Relaxed structures: Mo2AsP

In Mo2AsP, every Mo atom was replaced by Nb or Ta. Each began in the structure of Mo2AsP, and the atoms and the lattice relaxed within its symmetry.

Mo2AsP (Pmc21), relaxed in AM05 (VASP):
{"group": "Pmc2_1", "cell": {"a": 3.251, "b": 6.338, "c": 5.785}, "sites": [["As", "2b", 0.5, 0.1869, 0.8192], ["Mo", "2a", 0, 0.0654, 0.5087], ["Mo", "2b", 0.5, 0.4381, 0.4842], ["P", "2a", 0, 0.3174, 0.1879]]}

Mo2AsP (Pmc21), relaxed in mBEEF (VASP):
{"group": "Pmc2_1", "cell": {"a": 3.27, "b": 6.304, "c": 5.807}, "sites": [["As", "2b", 0.5, 0.1847, 0.818], ["Mo", "2a", 0, 0.0657, 0.5093], ["Mo", "2b", 0.5, 0.4377, 0.4849], ["P", "2a", 0, 0.3184, 0.1879]]}

Mo2AsP (Pmc21), relaxed in r2SCAN+SOC (our DFT code):
{"group": "Pmc2_1", "cell": {"a": 3.32, "b": 6.329, "c": 5.873}, "sites": [["As", "2b", 0.5, 0.1829, 0.8146], ["Mo", "2a", 0, 0.0673, 0.5093], ["Mo", "2b", 0.5, 0.4373, 0.483], ["P", "2a", 0, 0.3212, 0.1931]]}

Mo2AsP (Pmc21), relaxed in HISS (our DFT code):
{"group": "Pmc2_1", "cell": {"a": 3.262, "b": 6.264, "c": 5.833}, "sites": [["As", "2b", 0.5, 0.1837, 0.8173], ["Mo", "2a", 0, 0.0679, 0.5095], ["Mo", "2b", 0.5, 0.4359, 0.4839], ["P", "2a", 0, 0.3199, 0.1893]]}

Nb2AsP (Pmc21), relaxed in PBEsol (our DFT code):
{"group": "Pmc2_1", "cell": {"a": 3.366, "b": 6.542, "c": 6.053}, "sites": [["As", "2b", 0.5, 0.1842, 0.808], ["Nb", "2a", 0, 0.0634, 0.502], ["Nb", "2b", 0.5, 0.4416, 0.4913], ["P", "2a", 0, 0.3205, 0.1987]]}

Nb2AsP (Pmc21), relaxed in AM05 (VASP):
{"group": "Pmc2_1", "cell": {"a": 3.349, "b": 6.587, "c": 6.035}, "sites": [["As", "2b", 0.5, 0.1862, 0.8106], ["Nb", "2a", 0, 0.0637, 0.502], ["Nb", "2b", 0.5, 0.4411, 0.4912], ["P", "2a", 0, 0.3187, 0.1962]]}

Nb2AsP (Pmc21), relaxed in r2SCAN+SOC (our DFT code):
{"group": "Pmc2_1", "cell": {"a": 3.489, "b": 6.393, "c": 6.22}, "sites": [["As", "2b", 0.5, 0.1725, 0.7955], ["Nb", "2a", 0, 0.0624, 0.5008], ["Nb", "2b", 0.5, 0.4439, 0.4919], ["P", "2a", 0, 0.3324, 0.2117]]}

Nb2AsP (Pmc21), relaxed in HISS (our DFT code):
{"group": "Pmc2_1", "cell": {"a": 3.488, "b": 6.315, "c": 6.158}, "sites": [["As", "2b", 0.5, 0.1694, 0.7964], ["Nb", "2a", 0, 0.0653, 0.5017], ["Nb", "2b", 0.5, 0.441, 0.4912], ["P", "2a", 0, 0.3357, 0.2107]]}

Nb2AsP (Pmc21), relaxed in HSE06 (our DFT code):
{"group": "Pmc2_1", "cell": {"a": 3.442, "b": 6.434, "c": 6.117}, "sites": [["As", "2b", 0.5, 0.1771, 0.8034], ["Nb", "2a", 0, 0.066, 0.5018], ["Nb", "2b", 0.5, 0.4398, 0.4911], ["P", "2a", 0, 0.3277, 0.2036]]}

Ta2AsP (Pmc21), relaxed in PBEsol (our DFT code):
{"group": "Pmc2_1", "cell": {"a": 3.368, "b": 6.496, "c": 6.039}, "sites": [["As", "2b", 0.5, 0.1832, 0.8103], ["P", "2a", 0, 0.3221, 0.1968], ["Ta", "2a", 0, 0.0658, 0.5021], ["Ta", "2b", 0.5, 0.4396, 0.4908]]}

Ta2AsP (Pmc21), relaxed in AM05 (VASP):
{"group": "Pmc2_1", "cell": {"a": 3.35, "b": 6.514, "c": 6.016}, "sites": [["As", "2b", 0.5, 0.1846, 0.8121], ["P", "2a", 0, 0.3208, 0.1951], ["Ta", "2a", 0, 0.066, 0.502], ["Ta", "2b", 0.5, 0.4393, 0.4908]]}

Ta2AsP (Pmc21), relaxed in mBEEF (VASP):
{"group": "Pmc2_1", "cell": {"a": 3.383, "b": 6.434, "c": 6.015}, "sites": [["As", "2b", 0.5, 0.1809, 0.8099], ["P", "2a", 0, 0.3237, 0.1966], ["Ta", "2a", 0, 0.067, 0.5022], ["Ta", "2b", 0.5, 0.4384, 0.4913]]}

Ta2AsP (Pmc21), relaxed in r2SCAN+SOC (our DFT code):
{"group": "Pmc2_1", "cell": {"a": 3.444, "b": 6.436, "c": 6.125}, "sites": [["As", "2b", 0.5, 0.1768, 0.8044], ["P", "2a", 0, 0.3286, 0.203], ["Ta", "2a", 0, 0.0667, 0.5013], ["Ta", "2b", 0.5, 0.4399, 0.4913]]}

Ta2AsP (Pmc21), relaxed in HISS (our DFT code):
{"group": "Pmc2_1", "cell": {"a": 3.429, "b": 6.394, "c": 6.091}, "sites": [["As", "2b", 0.5, 0.1767, 0.8053], ["P", "2a", 0, 0.3285, 0.2019], ["Ta", "2a", 0, 0.0677, 0.5018], ["Ta", "2b", 0.5, 0.4384, 0.491]]}

Ta2AsP (Pmc21), relaxed in HSE06 (our DFT code):
{"group": "Pmc2_1", "cell": {"a": 3.415, "b": 6.455, "c": 6.088}, "sites": [["As", "2b", 0.5, 0.1794, 0.8077], ["P", "2a", 0, 0.3259, 0.1996], ["Ta", "2a", 0, 0.0673, 0.5017], ["Ta", "2b", 0.5, 0.4386, 0.491]]}

Ta2AsP (Pmc21), held on the lattice of Mo2AsP, relaxed in r2SCAN (our DFT code):
{"group": "Pmc2_1", "cell": {"a": 3.318, "b": 6.331, "c": 5.873}, "sites": [["As", "2b", 0.5, 0.1831, 0.8145], ["P", "2a", 0, 0.321, 0.1919], ["Ta", "2a", 0, 0.066, 0.5038], ["Ta", "2b", 0.5, 0.4385, 0.4898]]}

Ta2AsP (Pmc21), held on the lattice of Mo2AsP, relaxed in PBEsol (our DFT code):
{"group": "Pmc2_1", "cell": {"a": 3.267, "b": 6.339, "c": 5.806}, "sites": [["As", "2b", 0.5, 0.1866, 0.8186], ["P", "2a", 0, 0.3174, 0.1875], ["Ta", "2a", 0, 0.066, 0.5046], ["Ta", "2b", 0.5, 0.4379, 0.4893]]}

Ta2AsP (Pmc21), held on the lattice of Mo2AsP, relaxed in AM05 (VASP):
{"group": "Pmc2_1", "cell": {"a": 3.252, "b": 6.338, "c": 5.785}, "sites": [["As", "2b", 0.5, 0.1876, 0.8202], ["P", "2a", 0, 0.3165, 0.186], ["Ta", "2a", 0, 0.0663, 0.5046], ["Ta", "2b", 0.5, 0.4375, 0.4892]]}

Ta2AsP (Pmc21), held on the lattice of Mo2AsP, relaxed in r2SCAN+SOC (our DFT code):
{"group": "Pmc2_1", "cell": {"a": 3.32, "b": 6.329, "c": 5.873}, "sites": [["As", "2b", 0.5, 0.1829, 0.8144], ["P", "2a", 0, 0.3211, 0.1919], ["Ta", "2a", 0, 0.066, 0.5038], ["Ta", "2b", 0.5, 0.4386, 0.4899]]}

Ta2AsP (Pmc21), held on the lattice of Mo2AsP, relaxed in HISS (our DFT code):
{"group": "Pmc2_1", "cell": {"a": 3.261, "b": 6.264, "c": 5.835}, "sites": [["As", "2b", 0.5, 0.1849, 0.8163], ["P", "2a", 0, 0.3188, 0.1896], ["Ta", "2a", 0, 0.0662, 0.5043], ["Ta", "2b", 0.5, 0.4378, 0.4898]]}

Ta2AsP (Pmc21), held on the lattice of Mo2AsP, relaxed in HSE06 (our DFT code):
{"group": "Pmc2_1", "cell": {"a": 3.274, "b": 6.3, "c": 5.836}, "sites": [["As", "2b", 0.5, 0.1854, 0.8173], ["P", "2a", 0, 0.3184, 0.1887], ["Ta", "2a", 0, 0.0664, 0.5045], ["Ta", "2b", 0.5, 0.4376, 0.4896]]}
